Crystal record: EuAg2O2 (I41/amd)

The starting structure is that of BaAg2O2 (I41/amd), with Ba replaced by Eu.

Method
VASP relaxed the atoms and the lattice in PBE+U, with PBE PAW potentials (O, Ag, Eu), a 520 eV cutoff, Gaussian smearing of 0.05 eV, U = 6 eV on Eu f and 6×6×6 k-points along the computed cell's own vectors. The spins are collinear and spin–orbit coupling is left out, so no moment has an orbital part. An atom's moment is the part within a sphere round it, so the atoms' moments needn't add up to the cell's. In a test, a search of spin orders like the one below ended with antiparallel spins for three in four known antiferromagnets, and with parallel ones for seven in eight ferromagnets.

Computing times, on virtual CPUs of a shared server
Method | k-points | Work | Runs | Total CPU time
PBE+U (VASP) | 6×6×6 | 1 cell of 10 atoms, relaxed | 6 | 6.1 h
A total includes any relaxation, mostly from another method's geometry, and further runs for band edges, spin states, other properties or references, whose cells and meshes can differ.

A machine-learned potential finds that the relaxed structure, once disturbed, distorts and gains about 68 meV per atom or more. The PBE+U formation energy is against the pure elements, each relaxed by the same method. It includes the fitted corrections of Wang et al. (2021) that the Materials Project uses: −0.687 eV for each O. In a test on known compounds, such values lay typically 0.05 eV per atom from measured enthalpies, and over 0.18 in one case of ten. It doesn't show whether the crystal is stable against other compounds.

Results
Property | Method and value
Net spin moment of the 10-atom cell | PBE+U gives 14.00 μB
Formation energy | PBE+U gives −1.418 eV/atom
Volume | PBE+U gives 17.28 Å³ per atom

In PBE+U the state given has parallel spins, and a gap at the computed k-points. Its spins started with sizes of 7 μB on Eu. The crystal was first relaxed from a start with parallel spins, and two other patterns of signs were then tried at that geometry. The first state is the one given. The nearest other had antiparallel spins that cancel, and lay 3 meV per atom of Eu above it. So small a difference leaves the true order open. The relaxation kept the symmetry of the atoms and their starting spins. Any distortions of under 0.02 Å were then averaged out.

Structure
The crystal is tetragonal (I41/amd). Its 10-atom cell in extended XYZ format, in Å:
10
Lattice="-2.8551 2.8551 5.299 2.8551 -2.8551 5.299 2.8551 2.8551 -5.299" pbc="T T T"
O 2.855 0 0.223
O 0 0 2.873
O 0 0 7.725
O 2.855 0 5.076
Ag 0 1.428 1.325
Ag -1.428 2.855 3.974
Ag 1.428 2.855 3.974
Ag 0 4.283 1.325
Eu 0 0 5.299
Eu 2.855 0 2.649

Spin moments in μB, in the same order of atoms:
PBE+U: −0.03 −0.03 −0.03 −0.03 0.00 0.00 0.00 0.00 6.72 6.72